Relaxed structures: TaN

A uniaxial stress strained TaN along [1-100]. Positive strain is tensile. The atoms and the rest of the lattice relaxed, so that the only stress is the imposed one.

TaN (P-6m2), relaxed in revPBE (GPAW):
{"group": "P-6m2", "cell": {"a": 2.961, "c": 2.91}, "sites": [["N", "1e", "2/3", "1/3", 0], ["Ta", "1b", 0, 0, 0.5]]}

TaN (P-6m2), relaxed in vdW-DF (SIESTA):
{"group": "P-6m2", "cell": {"a": 2.975, "c": 2.924}, "sites": [["N", "1e", "2/3", "1/3", 0], ["Ta", "1b", 0, 0, 0.5]]}

TaN (P-6m2), +0.8% uniaxial strain along [1-100], relaxed in PBEsol (VASP):
{"group": "Amm2", "cell": {"a": 2.87, "b": 2.919, "c": 5.109}, "sites": [["N", "2a", 0, 0, 0.3332], ["Ta", "2b", 0.5, 0, 0.0001]]}

TaN (P-6m2), +0.8% uniaxial strain along [1-100], relaxed in revPBE (GPAW):
{"group": "Amm2", "cell": {"a": 2.907, "b": 2.955, "c": 5.17}, "sites": [["N", "2a", 0, 0, 0.3332], ["Ta", "2b", 0.5, 0, 0.0001]]}

TaN (P-6m2), +0.8% uniaxial strain along [1-100], relaxed in vdW-DF (SIESTA):
{"group": "Amm2", "cell": {"a": 2.922, "b": 2.968, "c": 5.193}, "sites": [["N", "2a", 0, 0, 0.3333], ["Ta", "2b", 0.5, 0, 0.0001]]}

TaN (P-6m2), +1.6% uniaxial strain along [1-100], relaxed in PBEsol (VASP):
{"group": "Amm2", "cell": {"a": 2.867, "b": 2.913, "c": 5.149}, "sites": [["N", "2a", 0, 0, 0.3331], ["Ta", "2b", 0.5, 0, 0.0003]]}

TaN (P-6m2), +1.6% uniaxial strain along [1-100], relaxed in revPBE (GPAW):
{"group": "Amm2", "cell": {"a": 2.904, "b": 2.949, "c": 5.211}, "sites": [["N", "2a", 0, 0, 0.3332], ["Ta", "2b", 0.5, 0, 0.0002]]}

TaN (P-6m2), +1.6% uniaxial strain along [1-100], relaxed in vdW-DF (SIESTA):
{"group": "Amm2", "cell": {"a": 2.919, "b": 2.962, "c": 5.235}, "sites": [["N", "2a", 0, 0, 0.3332], ["Ta", "2b", 0.5, 0, 0.0001]]}

TaN (P-6m2), +2.4% uniaxial strain along [1-100], relaxed in PBEsol (VASP):
{"group": "Amm2", "cell": {"a": 2.864, "b": 2.908, "c": 5.19}, "sites": [["N", "2a", 0, 0, 0.333], ["Ta", "2b", 0.5, 0, 0.0004]]}

TaN (P-6m2), +2.4% uniaxial strain along [1-100], relaxed in revPBE (GPAW):
{"group": "Amm2", "cell": {"a": 2.901, "b": 2.943, "c": 5.252}, "sites": [["N", "2a", 0, 0, 0.3331], ["Ta", "2b", 0.5, 0, 0.0002]]}

TaN (P-6m2), +2.4% uniaxial strain along [1-100], relaxed in vdW-DF (SIESTA):
{"group": "Amm2", "cell": {"a": 2.916, "b": 2.956, "c": 5.276}, "sites": [["N", "2a", 0, 0, 0.3332], ["Ta", "2b", 0.5, 0, 0.0001]]}

TaN (P-6m2), +2.4% uniaxial strain along [1-100], other dimensions held, relaxed in PBEsol (VASP):
{"group": "Amm2", "cell": {"a": 2.873, "b": 2.926, "c": 5.19}, "sites": [["N", "2a", 0, 0, 0.3331], ["Ta", "2b", 0.5, 0, 0.0002]]}

TaN (P-6m2), +2.4% uniaxial strain along [1-100], other dimensions held, relaxed in revPBE (GPAW):
{"group": "Amm2", "cell": {"a": 2.91, "b": 2.961, "c": 5.252}, "sites": [["N", "2a", 0, 0, 0.3332], ["Ta", "2b", 0.5, 0, 0.0001]]}

TaN (P-6m2), +2.4% uniaxial strain along [1-100], other dimensions held, relaxed in vdW-DF (SIESTA):
{"group": "Amm2", "cell": {"a": 2.924, "b": 2.975, "c": 5.276}, "sites": [["N", "2a", 0, 0, 0.3333], ["Ta", "2b", 0.5, 0, 0]]}
